GdPtAuIn2 (P4/nmm)

GdPtAuIn2 was derived from LaPtAuAl2 (P4/nmm) by replacing La by Gd, then replacing Al by In.

The DFT code relaxed the cell in PBEsol, with the DFT code's soft PAW datasets, plane waves to 420 eV, Gaussian smearing of 0.1 eV. A copy was also relaxed with the hybrid HISS.

Computing times, on virtual CPUs of a shared AMD EPYC server
Method | k-points | One run
PBEsol | 7×7×3 | 66 s on 1 CPU
r2SCAN | 7×7×3 | 84 s on 1 CPU
HISS | 7×7×3 | 66 s on 16 CPUs
One run is the wall time to compute the 10-atom cell from scratch, at fixed geometry with those k-points, plus any analysis of its bands, orbitals and charges, which differs between methods.

A machine-learned potential finds that this structure, once disturbed, distorts and gains at least 13 meV per atom. PBEsol: This metal's shear constants change too much with the k-mesh or smearing to give. PBEsol: Without U the 4f levels lie too near the Fermi level. HISS: An open 4f shell can settle in one of several states, which need not be the lowest. HISS tends to make a metal's bands too wide and its moments too large, so a GGA is often nearer to measurement. HISS is a doubly range-separated hybrid on PBE, with exact exchange only at middle range. The density of states is a broadened average over interpolated bands, and can be 20% or more from the value at the Fermi level itself. Bulk GdPtAuIn2 was computed with parallel spins. At its relaxed geometry under PBEsol, the lower of two antiparallel starts ends within 15 meV per magnetic atom, so the true order is left open.

The crystal is tetragonal (P4/nmm). Its primitive cell in extended XYZ format, in Å:
10
Lattice="4.2285 0 0 0 4.2285 0 0 0 12.2294" pbc="T T T"
In 0 0 6.115
In 2.114 2.114 6.115
In 2.114 0 10.495
In 0 2.114 1.734
Gd 2.114 0 3.289
Gd 0 2.114 8.94
Pt 2.114 0 7.895
Pt 0 2.114 4.335
Au 0 0 0
Au 2.114 2.114 0

Property | PBEsol | HISS
Formation energy (eV/atom) | −0.606 | n/a
Spin moment per atom (μB) | 1.40 | 1.46
Volume per atom (Å³) | 21.87 | 22.29
Density of states at E_F (states/eV per atom) | 0.72 | 0.44

It has no band gap in PBEsol. It has none in HISS either.

At 0 K, the machine-learned potential MACE-MPA-0 finds almost no stiffness against one strain.